Relaxed structures: Ga2S3

In Ga2S3, every S atom was replaced by Se or Te. Each began in the structure of Ga2S3, and the atoms and the lattice relaxed within its symmetry.

Ga2S3 (P61), relaxed in HSE06 (VASP):
{"group": "P6_1", "cell": {"a": 6.506, "c": 18.145}, "sites": [["Ga", "6a", 0.0055, 0.3317, 0.0001], ["Ga", "6a", 0.0195, 0.365, 0.6635], ["S", "6a", 0.0016, 0.3434, 0.8722], ["S", "6a", 0.0164, 0.6744, 0.7112], ["S", "6a", 0.0184, 0.3367, 0.5362]]}

Ga2S3 (P61), relaxed in PBEsol (GPAW):
{"group": "P6_1", "cell": {"a": 6.429, "c": 18.107}, "sites": [["Ga", "6a", 0.0048, 0.332, 0], ["Ga", "6a", 0.0172, 0.3626, 0.6642], ["S", "6a", 0.0024, 0.359, 0.8709], ["S", "6a", 0.0033, 0.3217, 0.5361], ["S", "6a", 0.0034, 0.6745, 0.712]]}

Ga2S3 (P61), relaxed in r2SCAN (VASP):
{"group": "P6_1", "cell": {"a": 6.465, "c": 18.133}, "sites": [["Ga", "6a", 0.0058, 0.3317, 0], ["Ga", "6a", 0.0176, 0.3635, 0.6637], ["S", "6a", 0.0014, 0.3465, 0.872], ["S", "6a", 0.0118, 0.674, 0.7111], ["S", "6a", 0.0133, 0.3325, 0.5363]]}

Ga2Se3 (P61), relaxed in HSE06 (VASP):
{"group": "P6_1", "cell": {"a": 6.805, "c": 19.091}, "sites": [["Ga", "6a", 0.0008, 0.3305, 0.9998], ["Ga", "6a", 0.0236, 0.3687, 0.6635], ["Se", "6a", 0.0021, 0.3585, 0.8712], ["Se", "6a", 0.0132, 0.3277, 0.5357], ["Se", "6a", 0.0148, 0.6785, 0.7129]]}

Ga2Se3 (P61), relaxed in PBEsol (GPAW):
{"group": "P6_1", "cell": {"a": 6.704, "c": 18.997}, "sites": [["Ga", "6a", 0.0003, 0.6685, 0.4993], ["Ga", "6a", 0.0224, 0.3665, 0.6642], ["Se", "6a", 0.0008, 0.687, 0.0358], ["Se", "6a", 0.0038, 0.3744, 0.8698], ["Se", "6a", 0.0053, 0.6791, 0.714]]}

Ga2Se3 (P61), relaxed in r2SCAN (VASP):
{"group": "P6_1", "cell": {"a": 6.777, "c": 19.102}, "sites": [["Ga", "6a", 0.0001, 0.3309, 0.9995], ["Ga", "6a", 0.0239, 0.3689, 0.6637], ["Se", "6a", 0.0024, 0.362, 0.8711], ["Se", "6a", 0.0112, 0.3249, 0.536], ["Se", "6a", 0.0138, 0.6794, 0.7129]]}

Ga2Te3 (P61), relaxed in HSE06 (VASP):
{"group": "P6_1", "cell": {"a": 7.344, "c": 20.704}, "sites": [["Ga", "6a", 0.0048, 0.6705, 0.4991], ["Ga", "6a", 0.027, 0.3707, 0.6636], ["Te", "6a", 0.0023, 0.3699, 0.8704], ["Te", "6a", 0.0107, 0.322, 0.5357], ["Te", "6a", 0.0161, 0.6827, 0.7144]]}

Ga2Te3 (P61), relaxed in PBEsol (GPAW):
{"group": "P6_1", "cell": {"a": 7.193, "c": 20.515}, "sites": [["Ga", "6a", 0.0059, 0.6694, 0.498], ["Ga", "6a", 0.0258, 0.3688, 0.6645], ["Te", "6a", 0.0025, 0.6915, 0.036], ["Te", "6a", 0.0039, 0.3855, 0.8688], ["Te", "6a", 0.008, 0.6842, 0.716]]}

Ga2Te3 (P61), relaxed in r2SCAN (VASP):
{"group": "P6_1", "cell": {"a": 7.335, "c": 20.757}, "sites": [["Ga", "6a", 0.0064, 0.6713, 0.499], ["Ga", "6a", 0.0274, 0.3718, 0.6636], ["Te", "6a", 0.0012, 0.3708, 0.8706], ["Te", "6a", 0.0112, 0.322, 0.5358], ["Te", "6a", 0.0163, 0.6842, 0.7142]]}

Ga2Se3 (P61), held on the lattice of Ga2S3, relaxed in HSE06 (VASP):
{"group": "P6_1", "cell": {"a": 6.504, "c": 18.136}, "sites": [["Ga", "6a", 0.005, 0.3328, 0.0001], ["Ga", "6a", 0.015, 0.3609, 0.666], ["Se", "6a", 0.0043, 0.3776, 0.8681], ["Se", "6a", 0.0119, 0.3243, 0.2134], ["Se", "6a", 0.015, 0.6962, 0.0355]]}

Ga2Se3 (P61), held on the lattice of Ga2S3, relaxed in PBEsol (GPAW):
{"group": "P6_1", "cell": {"a": 6.43, "c": 18.108}, "sites": [["Ga", "6a", 0.0017, 0.3336, 0.9987], ["Ga", "6a", 0.018, 0.3629, 0.6667], ["Se", "6a", 0.0064, 0.3943, 0.8664], ["Se", "6a", 0.0144, 0.3197, 0.2155], ["Se", "6a", 0.0229, 0.7071, 0.0358]]}

Ga2Se3 (P61), held on the lattice of Ga2S3, relaxed in r2SCAN (VASP):
{"group": "P6_1", "cell": {"a": 6.464, "c": 18.134}, "sites": [["Ga", "6a", 0.0034, 0.3326, 0.9994], ["Ga", "6a", 0.016, 0.3625, 0.6659], ["Se", "6a", 0.0042, 0.3806, 0.868], ["Se", "6a", 0.0103, 0.322, 0.2141], ["Se", "6a", 0.0148, 0.6972, 0.0358]]}
